Computed properties of Ba4CaSe5 (I4/mmm)

This crystal was derived from Ba4SrTe5 (I4/mmm) by replacing Sr by Ca, then replacing Te by Se.

Method
Structure relaxed by r2SCAN in our DFT code. Also run on that structure: the hybrid HSE06 (our DFT code). Relaxed separately: PBEsol (our DFT code) and the machine-learned potential PET-OMat-S+D3(BJ).

Computing times, on virtual CPUs of a shared AMD EPYC server
Method | k-points | One run
r2SCAN (our DFT code) | 5×5×5 | 78 s on 1 CPU
PBEsol (our DFT code) | 5×5×5 | 50 s on 1 CPU
r2SCAN+D4 (our DFT code) | 5×5×5 | 53 s on 1 CPU
LMBJ (VASP) | 5×5×5 | not given
revM11 (VASP) | 3×3×3 | not given
HSE06 (our DFT code) | 3×3×3 | 55 s on 2 CPUs
PET-OMat-S+D3(BJ) | n/a | under 1 s on 1 CPU
One run is the wall time to compute the 10-atom cell from scratch, at fixed geometry with those k-points, plus any analysis of its bands, orbitals and charges, which differs between methods.

Structure
The crystal is tetragonal (I4/mmm). Its primitive cell in POSCAR format:
Ba4CaSe5
1.0
0 -4.6315 0
-4.6315 0 0
2.3157 -2.3157 -16.2518
Ca Se Ba
1 5 4
Direct
0 0 0
0.5 0.5 0
0.0935 0.9065 0.8129
0.9065 0.0935 0.1871
0.3004 0.6996 0.3992
0.6996 0.3004 0.6008
0.1981 0.8019 0.6038
0.8019 0.1981 0.3962
0.4032 0.5968 0.1935
0.5968 0.4032 0.8065

Ba has 6 Se at 3.15 to 3.40 Å; Ca has 6 Se at 3.04 to 3.27 Å.

Properties
Property | r2SCAN | HSE06 | PBEsol | PET-OMat-S+D3(BJ)
Band gap (eV) | 2.30 | 2.74 | 1.76 | n/a
Formation energy (eV/atom) | −2.328 | n/a | −2.024 | −2.027
Volume per atom (Å³) | 34.86 | n/a | 33.40 | 34.19
Bulk modulus (GPa) | n/a | n/a | 41 | 40
Harmonic-mean hole mass (m_e) | 0.56 | n/a | 0.47 | n/a
Mean electronic permittivity | 4.83 | n/a | 5.58 | n/a

In r2SCAN the gap is nearly direct; the valence edge is mainly Se p; the conduction edge is mainly Ba d. revM11 typically makes a semiconductor's gap 4.3 eV too wide. The hybrid revM11 in the program VASP disagrees on the band gap, giving 8.54 eV.

Stability
At 0 K, r2SCAN finds no imaginary vibration at the zone centre.